Relaxed structures from a DFT study of As on O's site in HfO2 (P42/nmc)

They can include metastable forms and reference structures, such as a clean host or a free molecule. Learned potentials proposed many of the starting structures, and made any amorphous part.

A periodic cell (AsHf48O95, charge +1), relaxed in r2SCAN:
144
Lattice="0 -7.1528 10.4038 7.1528 -10.7293 0 7.1528 10.7293 0" pbc="T T T"
O 4.473 -6.246 0.328
O 8.176 -6.184 0.277
O 4.603 -2.788 0.31
O 8.22 -2.665 0.327
O 8.105 0.841 0.317
O 4.647 0.891 0.263
O 11.692 0.933 0.282
O 8.106 4.429 0.347
O 8.134 8.002 0.286
O 11.667 -2.703 0.373
As 1.296 0.877 0.446
O 4.721 4.505 0.37
Hf 4.323 -0.943 1.243
Hf 7.923 -4.388 1.323
Hf 11.504 -0.865 1.266
Hf 4.315 2.709 1.298
Hf 7.923 2.654 1.341
Hf 11.468 2.707 1.335
Hf 7.93 6.176 1.32
Hf 4.304 -4.496 1.381
Hf 11.524 -4.471 1.373
Hf 7.919 -0.916 1.376
Hf 7.76 -7.69 1.48
Hf 0.581 -1.24 1.542
O 2.557 -1.137 2.244
O 9.671 -7.953 2.311
O 6.147 -4.554 2.306
O 9.706 -4.555 2.328
O 9.765 -0.988 2.33
O 6.117 -0.922 2.336
O 6.14 2.576 2.32
O 9.723 2.552 2.309
O 6.193 6.132 2.344
O 2.532 -4.474 2.36
O 6.053 -7.976 2.471
O 13.145 -1.077 2.48
O 4.262 0.863 2.847
O 7.893 -9.956 2.944
O 4.274 -6.242 2.905
O 4.376 -2.763 2.901
O 7.907 -2.712 2.884
O 7.926 0.785 2.917
O 11.536 0.858 2.868
O 4.371 4.408 2.935
O 7.895 -6.214 2.984
O 11.499 -2.935 3.016
O 0.728 -2.767 2.981
O 7.947 4.36 2.965
Hf 6.067 0.904 3.846
Hf 6.044 -6.194 3.942
Hf 9.727 -6.217 3.921
Hf 9.703 -2.694 3.901
Hf 2.585 -2.62 3.905
Hf 6.114 -2.625 3.911
Hf 9.731 0.875 3.901
Hf 2.516 0.97 3.919
Hf 6.136 4.472 3.941
Hf 6.105 -9.782 3.968
Hf 2.538 -6.213 4.004
Hf 13.235 -2.671 4.039
O 9.711 -8.004 4.919
O 2.536 -4.402 4.921
O 6.124 -4.41 4.92
O 6.143 -0.864 4.916
O 9.915 -0.944 4.93
O 2.583 -0.817 4.89
O 6.308 2.647 4.94
O 9.728 2.666 4.873
O 6.166 -11.561 4.979
O 6.181 -7.982 4.99
O 13.423 -4.503 4.989
O 9.802 -4.449 4.959
O 4.426 -9.774 5.475
O 7.972 -9.77 5.522
O 11.632 -6.273 5.513
O 4.382 -6.206 5.456
O 7.983 -6.192 5.53
O 0.823 -2.584 5.511
O 4.362 -2.618 5.482
O 8.019 -2.649 5.476
O 8.129 0.807 5.501
O 4.437 0.963 5.486
O 11.72 -2.703 5.605
O 8.083 4.484 5.694
Hf 8.067 -11.527 6.53
Hf 4.541 -7.995 6.507
Hf 8.06 -7.979 6.514
Hf 0.935 -4.354 6.472
Hf 4.544 -4.4 6.502
Hf 8.095 -4.42 6.525
Hf 4.521 -0.843 6.501
Hf 11.652 -0.839 6.487
Hf 8.102 2.592 6.453
Hf 11.683 -8.028 6.578
Hf 11.69 -4.496 6.58
Hf 8.105 -0.933 6.557
O 2.718 -7.749 7.416
O 6.265 -11.641 7.546
O 9.871 -11.57 7.507
O 9.833 -8.059 7.512
O 2.715 -4.618 7.469
O 9.845 -4.431 7.547
O 6.316 -4.214 7.471
O 6.301 -0.798 7.506
O 6.302 -8.151 7.572
O 13.499 -4.645 7.597
O 9.889 -0.897 7.557
O 6.345 2.869 7.572
O 4.473 -9.844 8.034
O 4.796 -6.186 7.952
O 8.099 -13.467 8.071
O 8.082 -9.907 8.142
O 8.051 -6.234 8.08
O 11.56 -6.246 8.085
O 11.696 -2.786 8.149
O 4.496 -2.609 8.066
O 8.109 -2.583 8.135
O 4.545 0.987 8.113
O 8.129 1.009 8.086
O 0.999 -6.252 8.947
Hf 3.069 -6.232 9.001
Hf 6.32 -13.39 9.113
Hf 2.738 -9.92 9.127
Hf 6.248 -9.861 9.079
Hf 9.872 -9.836 9.127
Hf 9.804 -6.249 9.115
Hf 6.279 -2.702 9.122
Hf 9.896 -2.708 9.133
Hf 2.731 -2.623 9.079
Hf 6.328 0.896 9.124
Hf 6.372 -6.331 9.23
Hf 13.274 -6.237 9.188
O 3.191 -8.129 9.872
O 3.154 -4.361 9.947
O 6.434 -11.633 10.098
O 10.009 -11.628 10.111
O 9.982 -8.023 10.088
O 6.447 -4.492 10.078
O 9.891 -4.489 10.133
O 6.413 -0.866 10.086
O 6.304 -15.118 10.227
O 6.381 -8.125 10.168
O 13.398 -8.086 10.229
O 9.897 -0.925 10.159

A periodic cell (AsHf48O95, charge +3), relaxed in r2SCAN:
144
Lattice="0 -7.1528 10.4038 7.1528 -10.7293 0 7.1528 10.7293 0" pbc="T T T"
O 8.106 -2.756 0.233
O 4.726 0.902 0.223
O 8.184 7.765 0.231
O 4.624 -6.484 0.27
O 8.112 -6.128 0.291
O 4.313 -2.714 0.307
O 8.055 0.731 0.257
O 11.791 0.81 0.29
O 4.516 4.355 0.293
O 8.226 4.354 0.322
O 11.943 -2.691 0.38
As 1.999 0.459 0.98
Hf 4.382 -4.637 1.2
Hf 11.575 -4.549 1.302
Hf 4.518 -0.956 1.272
Hf 7.983 -1.01 1.312
Hf 11.501 -0.956 1.329
Hf 7.935 2.542 1.271
Hf 4.324 2.604 1.306
Hf 7.895 -4.419 1.381
Hf 0.506 -1.445 1.37
Hf 11.492 2.541 1.377
Hf 7.97 6.03 1.364
Hf 7.925 -7.767 1.466
O 2.446 -0.932 2.095
O 9.745 -4.503 2.277
O 2.632 -4.431 2.282
O 6.089 -4.383 2.313
O 6.236 -0.895 2.338
O 9.749 -0.917 2.336
O 6.156 2.628 2.254
O 9.729 2.63 2.337
O 6.133 -7.977 2.377
O 9.782 -7.802 2.382
O 13.247 -0.91 2.442
O 6.209 6.23 2.358
O 4.328 -6.252 2.832
O 8.016 -9.638 2.885
O 7.898 -6.189 2.877
O 7.949 -2.701 2.86
O 11.51 -2.717 2.909
O 4.333 -2.423 2.914
O 4.323 0.849 2.871
O 7.953 0.893 2.876
O 11.542 0.915 2.897
O 7.959 4.45 2.914
O 4.429 4.558 2.913
O 0.767 -2.755 2.956
Hf 6.201 -9.831 3.924
Hf 2.589 -6.291 3.931
Hf 6.085 -6.244 3.909
Hf 9.789 -6.184 3.897
Hf 2.589 -2.745 3.939
Hf 6.114 -2.6 3.898
Hf 9.727 -2.643 3.899
Hf 6.15 0.921 3.869
Hf 9.724 0.91 3.9
Hf 6.166 4.493 3.94
Hf 13.252 -2.699 3.995
Hf 2.604 0.976 4.039
O 2.46 -0.887 4.803
O 6.231 -8.026 4.944
O 2.64 -4.503 4.901
O 6.113 -4.42 4.854
O 9.776 -4.392 4.927
O 9.794 -0.876 4.925
O 6.131 -0.831 4.935
O 6.073 2.673 4.89
O 9.798 2.654 4.927
O 6.283 -11.618 4.955
O 9.745 -7.955 4.969
O 13.353 -4.482 4.999
O 4.455 -6.266 5.418
O 7.97 -2.617 5.45
O 4.527 -9.843 5.47
O 8.007 -9.778 5.48
O 7.96 -6.178 5.463
O 11.526 -6.214 5.494
O 0.872 -2.725 5.538
O 11.634 -2.653 5.51
O 4.365 -2.621 5.465
O 4.292 0.907 5.509
O 7.989 0.926 5.485
O 8.004 4.45 5.546
Hf 4.561 -4.434 6.418
Hf 8.045 -11.602 6.457
Hf 4.575 -8.059 6.452
Hf 8.043 -7.959 6.469
Hf 11.617 -8.009 6.497
Hf 8.086 -4.401 6.461
Hf 11.622 -4.443 6.539
Hf 4.522 -0.865 6.535
Hf 8.095 -0.867 6.5
Hf 11.649 -0.869 6.531
Hf 0.875 -4.477 6.551
Hf 8.115 2.672 6.569
O 2.802 -7.838 7.448
O 2.741 -4.503 7.445
O 6.321 -4.194 7.388
O 9.834 -11.585 7.465
O 9.797 -8.077 7.545
O 9.824 -4.438 7.535
O 6.311 -0.798 7.533
O 9.857 -0.723 7.501
O 6.257 2.807 7.488
O 6.261 -11.66 7.55
O 6.297 -8.074 7.574
O 13.387 -4.522 7.606
O 4.722 -6.106 7.948
O 8.058 -6.251 8.049
O 8.081 -13.481 8.116
O 8.031 -9.914 8.052
O 4.5 -9.797 8.077
O 11.568 -6.272 8.072
O 11.645 -2.721 8.1
O 4.48 -2.623 8.069
O 8.135 -2.574 8.092
O 4.51 0.919 8.107
O 8.105 1.055 8.118
O 0.947 -6.243 8.235
Hf 2.906 -6.138 8.767
Hf 6.276 -9.951 9.049
Hf 9.811 -9.885 9.004
Hf 13.358 -6.336 9.046
Hf 6.292 -2.764 9.038
Hf 6.3 -13.526 9.137
Hf 2.736 -9.978 9.134
Hf 9.806 -6.39 9.084
Hf 9.86 -2.88 9.123
Hf 2.73 -2.665 9.111
Hf 6.279 0.768 9.114
Hf 6.332 -6.409 9.182
O 10.104 -11.596 10.049
O 2.777 -7.854 10.021
O 6.523 -4.524 9.99
O 10.064 -1.064 10.031
O 6.179 -11.673 10.133
O 9.956 -8.143 10.143
O 2.701 -4.501 10.063
O 6.326 -1.021 10.13
O 6.513 2.642 10.104
O 6.692 -15.375 10.176
O 6.24 -8.213 10.189
O 9.903 -4.647 10.151

A periodic cell (AsHf48O95, atomic moments summing to 0.7 μB), relaxed in r2SCAN:
144
Lattice="0 -7.1528 10.4038 7.1528 -10.7293 0 7.1528 10.7293 0" pbc="T T T"
O 4.541 -6.271 0.322
O 8.233 -6.182 0.289
O 4.615 -2.769 0.347
O 4.755 0.919 0.345
O 11.681 0.957 0.282
O 8.128 4.459 0.323
O 8.181 8.056 0.345
O 8.233 -2.672 0.353
O 11.733 -2.679 0.383
O 8.135 0.836 0.35
O 4.787 4.519 0.403
As 1.394 0.856 0.458
Hf 4.364 -0.894 1.231
Hf 7.959 -4.407 1.337
Hf 11.521 -0.83 1.257
Hf 4.348 2.713 1.296
Hf 7.944 2.672 1.311
Hf 11.488 2.7 1.347
Hf 7.953 6.217 1.304
Hf 7.804 -7.711 1.446
Hf 4.36 -4.496 1.387
Hf 11.544 -4.454 1.388
Hf 7.938 -0.918 1.4
Hf 0.634 -1.189 1.625
O 9.697 -7.997 2.297
O 6.199 -4.617 2.311
O 9.733 -4.585 2.346
O 2.635 -1.174 2.28
O 9.793 -1.014 2.329
O 6.176 2.565 2.324
O 9.731 2.586 2.322
O 6.221 6.175 2.345
O 6.105 -8.043 2.443
O 2.558 -4.506 2.354
O 6.131 -0.959 2.364
O 13.14 -1.092 2.496
O 4.325 -6.282 2.901
O 7.935 -2.737 2.902
O 4.289 0.834 2.881
O 11.529 0.853 2.88
O 4.4 4.395 2.941
O 7.95 4.367 2.894
O 7.939 -6.277 2.995
O 11.508 -2.97 3.027
O 4.423 -2.88 2.958
O 0.764 -2.768 3.02
O 7.949 0.758 2.954
O 7.906 -10.132 3.092
Hf 2.547 -6.251 3.931
Hf 6.099 -6.256 3.943
Hf 9.767 -6.269 3.941
Hf 2.625 -2.704 3.93
Hf 9.724 -2.71 3.925
Hf 6.156 -2.644 3.948
Hf 6.087 0.888 3.86
Hf 9.736 0.886 3.942
Hf 6.181 4.435 3.927
Hf 6.099 -9.874 3.989
Hf 13.248 -2.732 4.04
Hf 2.547 0.873 3.979
O 9.732 -8.064 4.924
O 2.66 -4.485 4.93
O 6.202 -4.458 4.914
O 2.612 -0.917 4.934
O 6.232 -0.864 4.945
O 9.843 -0.937 4.935
O 6.245 2.635 4.943
O 9.814 2.685 4.873
O 6.2 -11.64 5.022
O 6.234 -8.071 4.984
O 9.803 -4.483 4.971
O 13.339 -4.547 4.982
O 4.441 -9.838 5.493
O 4.508 -6.259 5.467
O 11.558 -6.303 5.516
O 8.002 -6.247 5.549
O 8.031 -2.683 5.488
O 4.465 -2.633 5.51
O 4.415 0.905 5.496
O 8.031 4.474 5.508
O 8.04 -9.844 5.602
O 0.845 -2.71 5.555
O 11.641 -2.701 5.576
O 8.153 0.895 5.568
Hf 8.065 -11.644 6.545
Hf 4.569 -8.047 6.496
Hf 8.056 -8.043 6.54
Hf 4.573 -4.46 6.465
Hf 8.072 -4.47 6.529
Hf 11.613 -4.518 6.526
Hf 8.091 -0.923 6.508
Hf 8.076 2.677 6.532
Hf 11.63 -8.073 6.551
Hf 0.905 -4.485 6.556
Hf 4.527 -0.874 6.562
Hf 11.641 -0.891 6.561
O 2.763 -7.788 7.378
O 2.762 -4.476 7.45
O 9.855 -11.583 7.539
O 9.831 -8.008 7.535
O 6.309 -4.201 7.476
O 6.332 -0.681 7.505
O 6.283 -11.648 7.574
O 6.298 -8.112 7.596
O 9.831 -4.413 7.565
O 13.383 -4.445 7.571
O 9.833 -0.783 7.554
O 6.256 2.797 7.559
O 4.742 -6.146 7.995
O 8.088 -13.446 8.118
O 4.502 -9.861 8.062
O 0.914 -6.151 8.146
O 8.046 -6.199 8.117
O 11.598 -6.2 8.102
O 11.615 -2.608 8.135
O 4.541 -2.491 8.114
O 8.098 -2.541 8.116
O 4.503 0.975 8.131
O 8.079 -9.862 8.175
O 8.13 1.169 8.184
Hf 2.895 -6.201 8.856
Hf 6.258 -13.387 9.097
Hf 2.747 -9.876 9.15
Hf 6.258 -9.862 9.116
Hf 9.859 -9.84 9.149
Hf 9.82 -6.239 9.13
Hf 13.369 -6.217 9.098
Hf 6.299 -2.681 9.145
Hf 9.839 -2.68 9.145
Hf 2.739 -2.617 9.078
Hf 6.31 0.948 9.128
Hf 6.33 -6.329 9.236
O 3.287 -8.068 9.822
O 3.222 -4.36 9.918
O 6.438 -11.636 10.121
O 10.048 -11.618 10.138
O 9.995 -8.024 10.098
O 6.5 -4.478 10.068
O 9.879 -4.461 10.144
O 6.473 -0.83 10.074
O 6.377 -15.15 10.177
O 6.406 -8.123 10.188
O 13.438 -8.001 10.223
O 9.933 -0.91 10.168

A periodic cell (AsHf48O95, charge +2, atomic moments summing to 0.7 μB), relaxed in r2SCAN:
144
Lattice="0 -7.1528 10.4038 7.1528 -10.7293 0 7.1528 10.7293 0" pbc="T T T"
O 8.197 -6.098 0.237
O 4.587 0.896 0.212
O 11.709 0.971 0.221
O 4.472 -6.258 0.286
O 4.563 -2.783 0.266
O 8.187 -2.625 0.263
O 8.089 0.842 0.278
O 8.087 4.416 0.303
O 4.553 4.471 0.289
O 8.082 7.971 0.278
O 11.768 -2.656 0.354
As 1.241 0.888 0.449
Hf 4.359 -0.956 1.204
Hf 11.544 -0.816 1.229
Hf 4.336 -4.497 1.345
Hf 11.552 -4.45 1.309
Hf 7.942 -4.332 1.294
Hf 4.308 2.693 1.288
Hf 7.943 2.654 1.313
Hf 11.494 2.723 1.324
Hf 7.949 6.141 1.305
Hf 7.789 -7.612 1.416
Hf 7.939 -0.9 1.36
Hf 0.638 -1.286 1.589
O 2.602 -1.202 2.215
O 9.639 -8.07 2.27
O 6.18 -4.587 2.275
O 9.728 -4.559 2.282
O 2.562 -4.511 2.34
O 9.8 -1.006 2.286
O 6.136 -0.925 2.317
O 9.742 2.533 2.283
O 6.152 2.553 2.283
O 6.194 6.037 2.296
O 6.113 -8.002 2.414
O 13.16 -1.126 2.467
O 7.934 -2.709 2.844
O 4.274 0.84 2.818
O 11.572 0.845 2.821
O 7.907 -10.096 2.914
O 4.314 -6.283 2.873
O 4.421 -2.797 2.877
O 7.953 0.767 2.898
O 4.361 4.334 2.887
O 7.973 4.336 2.934
O 7.939 -6.229 2.963
O 11.531 -2.995 2.996
O 0.744 -2.822 2.966
Hf 6.085 0.898 3.808
Hf 6.136 -9.806 3.937
Hf 6.088 -6.197 3.922
Hf 9.761 -6.201 3.908
Hf 9.741 -2.692 3.864
Hf 2.635 -2.636 3.888
Hf 6.15 -2.613 3.902
Hf 9.761 0.872 3.88
Hf 2.528 0.976 3.901
Hf 6.145 4.461 3.896
Hf 2.572 -6.22 3.976
Hf 13.25 -2.669 4.037
O 6.196 -8.006 4.945
O 9.702 -7.989 4.887
O 13.432 -4.515 4.943
O 2.594 -4.413 4.916
O 6.132 -4.406 4.886
O 9.819 -4.448 4.94
O 9.942 -0.951 4.887
O 2.598 -0.831 4.857
O 6.167 -0.849 4.912
O 6.305 2.633 4.92
O 9.772 2.662 4.856
O 6.191 -11.569 4.977
O 4.437 -9.795 5.438
O 4.415 -6.218 5.424
O 4.377 -2.606 5.447
O 8.021 -2.643 5.435
O 4.412 0.966 5.45
O 7.995 -9.774 5.475
O 11.623 -6.273 5.457
O 7.957 -6.185 5.502
O 0.838 -2.6 5.486
O 8.162 0.81 5.485
O 11.721 -2.7 5.566
O 8.098 4.481 5.652
Hf 0.943 -4.36 6.447
Hf 8.097 2.593 6.429
Hf 8.074 -11.536 6.497
Hf 4.536 -8.012 6.453
Hf 8.053 -7.983 6.476
Hf 11.689 -8.025 6.541
Hf 11.665 -4.497 6.528
Hf 4.521 -4.407 6.46
Hf 8.079 -4.411 6.49
Hf 8.071 -0.929 6.536
Hf 4.508 -0.834 6.468
Hf 11.644 -0.85 6.471
O 2.717 -7.753 7.393
O 6.308 -4.215 7.434
O 6.272 -11.638 7.528
O 9.88 -11.528 7.481
O 6.295 -8.141 7.534
O 9.83 -8.061 7.477
O 2.707 -4.666 7.458
O 9.836 -4.409 7.519
O 9.867 -0.879 7.523
O 6.273 -0.828 7.508
O 6.346 2.946 7.539
O 13.493 -4.639 7.551
O 4.791 -6.178 7.92
O 4.461 -9.837 8.011
O 11.53 -6.226 8.023
O 4.455 -2.658 8.036
O 8.123 -13.457 8.056
O 8.071 -9.883 8.088
O 8.045 -6.227 8.053
O 11.689 -2.754 8.107
O 8.096 -2.585 8.1
O 4.569 1.038 8.092
O 8.093 1.025 8.083
Hf 3.085 -6.267 8.939
Hf 6.248 -9.842 9.046
O 0.996 -6.254 8.992
Hf 6.322 -13.35 9.066
Hf 2.724 -9.927 9.101
Hf 9.862 -9.797 9.05
Hf 9.793 -6.238 9.085
Hf 13.237 -6.191 9.1
Hf 6.264 -2.705 9.064
Hf 9.888 -2.711 9.099
Hf 2.745 -2.62 9.12
Hf 6.37 -6.316 9.198
Hf 6.314 0.904 9.169
O 3.115 -8.118 9.877
O 2.935 -4.448 10.012
O 6.395 -11.609 10.085
O 10.041 -11.56 10.066
O 10.005 -8.007 10.062
O 6.39 -4.483 10.059
O 9.868 -4.486 10.113
O 6.337 -0.899 10.086
O 9.877 -0.932 10.134
O 6.353 -15.093 10.173
O 6.322 -8.103 10.15
O 13.478 -7.994 10.237

A periodic cell (AsHf48O95, charge +5), relaxed in r2SCAN:
144
Lattice="0 -7.1528 10.4038 7.1528 -10.7293 0 7.1528 10.7293 0" pbc="T T T"
O 4.575 -6.352 0.249
O 7.768 -5.857 0.211
O 7.992 0.864 0.241
O 11.655 0.911 0.22
O 7.798 7.683 0.239
O 7.862 -2.565 0.282
O 11.786 -2.603 0.291
O 7.879 4.353 0.292
O 4.087 -2.6 0.407
O 3.819 0.911 0.432
O 4.131 4.379 0.397
Hf 7.92 -7.549 1.167
Hf 4.529 -4.512 1.208
Hf 0.764 -1.36 1.206
Hf 11.693 -4.435 1.252
Hf 11.739 -0.842 1.293
As 2.177 0.901 1.286
Hf 8.228 2.61 1.345
Hf 11.768 2.663 1.333
Hf 8.17 -4.234 1.435
Hf 4.651 -0.951 1.425
Hf 8.232 -0.854 1.376
Hf 8.186 6.026 1.425
Hf 4.654 2.738 1.453
O 2.663 -0.614 2.146
O 6.27 -4.2 2.237
O 2.628 2.408 2.168
O 9.986 2.684 2.329
O 6.305 6.027 2.283
O 6.355 -8.025 2.372
O 2.811 -4.481 2.408
O 9.945 -4.48 2.422
O 13.451 -0.996 2.372
O 6.431 -0.865 2.353
O 10.002 -0.918 2.372
O 6.443 2.674 2.379
O 4.629 -6.227 2.849
O 8.131 -6.193 2.798
O 1.008 -2.727 2.823
O 11.752 -2.801 2.883
O 8.195 -2.631 2.907
O 4.583 0.913 2.922
O 8.222 0.887 2.858
O 11.762 0.886 2.859
O 8.207 4.438 2.925
O 8.134 -9.907 3.014
O 4.463 -2.383 2.971
O 4.473 4.205 2.96
Hf 6.37 -9.857 3.939
Hf 2.88 -6.296 3.901
Hf 6.326 -2.629 3.925
Hf 10.012 -2.611 3.908
Hf 6.409 0.921 3.893
Hf 10.002 0.907 3.937
Hf 6.356 4.458 3.93
Hf 6.353 -6.294 3.981
Hf 9.898 -6.098 4.009
Hf 2.762 -2.827 4.026
Hf 13.502 -2.668 3.955
Hf 2.763 0.877 4.138
O 6.484 -11.636 4.931
O 9.867 -7.967 4.897
O 13.481 -4.481 4.928
O 6.382 -4.446 4.877
O 2.738 -0.985 4.933
O 6.245 -0.812 4.946
O 10.077 2.674 4.901
O 6.447 -8.077 4.951
O 2.84 -4.574 4.979
O 9.857 -4.34 5
O 9.923 -0.861 4.979
O 6.2 2.66 4.987
O 8.13 -6.2 5.446
O 4.616 -9.863 5.491
O 4.676 -6.285 5.484
O 11.588 -6.169 5.482
O 0.998 -2.776 5.466
O 4.546 -2.723 5.518
O 7.999 -2.58 5.494
O 11.729 -2.619 5.459
O 8.103 0.962 5.454
O 8.016 4.419 5.514
O 8.245 -9.851 5.574
O 4.345 0.9 5.56
Hf 8.055 -11.694 6.515
Hf 4.461 -8.071 6.516
Hf 8.074 -8.015 6.471
Hf 11.572 -7.992 6.466
Hf 4.472 -4.497 6.529
Hf 8.034 -4.371 6.454
Hf 11.565 -4.396 6.52
Hf 4.457 -0.898 6.516
Hf 8.007 -0.81 6.511
Hf 0.806 -4.519 6.554
Hf 11.566 -0.876 6.562
Hf 7.918 2.675 6.593
O 2.646 -7.883 7.439
O 6.243 -11.668 7.499
O 6.307 -8.055 7.548
O 9.83 -8.084 7.549
O 2.663 -4.63 7.476
O 6.301 -4.511 7.549
O 9.793 -4.409 7.546
O 6.242 -0.841 7.528
O 9.845 -11.699 7.581
O 13.326 -4.441 7.574
O 9.786 -0.827 7.585
O 6.138 2.713 7.598
O 8.091 -6.296 8.026
O 11.519 -6.222 8.026
O 11.544 -2.637 8.045
O 8.028 -13.43 8.059
O 8.024 -9.897 8.11
O 4.398 -9.739 8.095
O 4.516 -6.282 8.098
O 0.762 -6.246 8.134
O 4.428 -2.811 8.116
O 7.993 -2.669 8.09
O 4.421 0.841 8.092
O 8.002 0.954 8.07
Hf 2.657 -6.261 8.86
Hf 6.203 -13.293 9.039
Hf 6.341 -6.275 9
Hf 13.249 -6.249 9.028
Hf 9.809 -9.798 9.051
Hf 6.249 -9.724 9.067
Hf 9.799 -6.276 9.109
Hf 6.229 -2.818 9.108
Hf 9.778 -2.748 9.068
Hf 2.672 -2.588 9.13
Hf 6.183 0.768 9.084
Hf 2.647 -9.919 9.151
O 5.83 -11.473 9.958
O 2.125 -8.064 9.973
O 2.119 -4.427 9.982
O 5.875 -1.058 10.005
O 5.906 -7.937 10.134
O 9.766 -4.493 10.141
O 6.44 -15.264 10.188
O 9.815 -11.496 10.212
O 9.836 -8.053 10.174
O 13.597 -7.941 10.207
O 5.947 -4.611 10.165
O 9.789 -1.022 10.194

A periodic cell (AsHf48O95, charge +4, atomic moments summing to 0.8 μB), relaxed in r2SCAN:
144
Lattice="0 -7.1528 10.4038 7.1528 -10.7293 0 7.1528 10.7293 0" pbc="T T T"
O 7.877 -5.928 0.211
O 11.666 0.973 0.196
O 4.6 -6.304 0.264
O 4.228 -2.557 0.334
O 8.044 -2.616 0.276
O 11.743 -2.597 0.318
O 4.363 0.894 0.286
O 8.066 0.901 0.258
O 4.262 4.365 0.343
O 7.995 4.451 0.277
O 7.865 7.804 0.287
As 2.209 0.806 0.924
Hf 7.942 -7.627 1.194
Hf 4.525 -4.456 1.203
Hf 11.648 -0.785 1.224
Hf 11.662 -4.435 1.255
Hf 8.208 -0.85 1.312
Hf 8.196 2.676 1.303
Hf 11.725 2.702 1.334
Hf 8.125 -4.283 1.413
Hf 0.674 -1.244 1.382
Hf 4.737 -0.909 1.385
Hf 4.686 2.698 1.393
Hf 8.15 6.112 1.411
O 2.724 -0.56 2.009
O 2.613 2.225 2.066
O 6.34 -8.09 2.348
O 6.269 -4.334 2.298
O 9.959 -0.981 2.341
O 9.946 2.7 2.318
O 6.297 6.044 2.301
O 9.881 -4.604 2.357
O 2.793 -4.453 2.38
O 13.266 -1.147 2.389
O 6.467 -0.908 2.383
O 6.437 2.663 2.375
O 4.583 -6.271 2.847
O 8.11 -6.309 2.823
O 11.702 0.872 2.838
O 0.972 -2.687 2.872
O 8.148 -2.723 2.925
O 4.47 -2.427 2.919
O 4.603 0.871 2.933
O 8.204 0.879 2.86
O 4.449 4.159 2.946
O 8.169 4.456 2.915
O 8.001 -10.203 3.01
O 11.655 -2.987 2.958
Hf 2.828 -6.307 3.896
Hf 6.314 -6.268 3.949
Hf 6.308 -2.634 3.938
Hf 9.935 -2.638 3.932
Hf 6.413 0.911 3.899
Hf 9.957 0.898 3.933
Hf 6.325 4.442 3.912
Hf 6.307 -9.866 3.963
Hf 9.882 -6.133 3.995
Hf 2.753 -2.83 3.994
Hf 13.408 -2.71 3.97
Hf 2.701 0.852 3.98
O 9.748 -8.016 4.791
O 6.353 -8.063 4.936
O 6.301 -4.45 4.91
O 2.681 -0.984 4.852
O 9.983 2.668 4.9
O 6.337 -11.665 4.967
O 2.775 -4.568 4.957
O 13.411 -4.524 4.952
O 9.826 -4.379 4.998
O 9.896 -0.876 4.96
O 6.213 -0.825 4.958
O 6.198 2.646 4.984
O 4.605 -6.278 5.443
O 4.555 -9.856 5.483
O 8.126 -9.862 5.527
O 8.077 -6.203 5.461
O 11.534 -6.23 5.483
O 0.938 -2.772 5.463
O 4.498 -2.705 5.481
O 11.684 -2.655 5.49
O 7.981 -2.604 5.502
O 4.271 0.895 5.538
O 8.081 0.934 5.47
O 8.007 4.423 5.503
Hf 8.067 -8.039 6.449
Hf 8.052 -11.69 6.479
Hf 4.506 -8.061 6.484
Hf 11.597 -8.05 6.484
Hf 0.835 -4.515 6.539
Hf 4.52 -4.491 6.484
Hf 11.582 -4.451 6.515
Hf 8.037 -4.404 6.486
Hf 4.466 -0.895 6.49
Hf 11.609 -0.892 6.543
Hf 8.024 -0.836 6.54
Hf 7.969 2.677 6.566
O 2.688 -7.904 7.437
O 2.704 -4.58 7.449
O 6.268 -11.626 7.533
O 9.841 -11.645 7.524
O 6.303 -8.066 7.532
O 9.818 -8.025 7.494
O 6.289 -4.426 7.548
O 6.236 -0.831 7.543
O 9.8 -4.409 7.553
O 13.351 -4.447 7.56
O 9.817 -0.83 7.563
O 6.186 2.74 7.585
O 8.046 -13.421 8.046
O 4.577 -6.253 8.014
O 11.548 -6.199 8.027
O 4.434 -9.751 8.087
O 8.059 -9.848 8.089
O 0.813 -6.222 8.121
O 8.039 -6.233 8.059
O 4.446 -2.728 8.079
O 8.024 -2.613 8.092
O 11.589 -2.628 8.073
O 4.457 0.934 8.102
O 8.02 0.948 8.082
Hf 2.723 -6.223 8.801
Hf 6.274 -9.753 9.03
Hf 13.284 -6.223 9.015
Hf 6.243 -13.302 9.065
Hf 2.669 -9.858 9.141
Hf 9.829 -9.793 9.067
Hf 6.305 -6.249 9.087
Hf 9.791 -6.204 9.076
Hf 6.234 -2.725 9.084
Hf 9.806 -2.676 9.075
Hf 2.69 -2.585 9.101
Hf 6.226 0.839 9.129
O 2.183 -8.025 9.947
O 5.991 -11.478 10.037
O 2.216 -4.403 9.959
O 9.878 -8 10.125
O 9.806 -4.439 10.134
O 5.982 -0.98 10.058
O 6.477 -15.235 10.154
O 9.917 -11.529 10.15
O 6.189 -8.013 10.169
O 13.574 -7.913 10.226
O 6.174 -4.495 10.175
O 9.868 -0.939 10.174
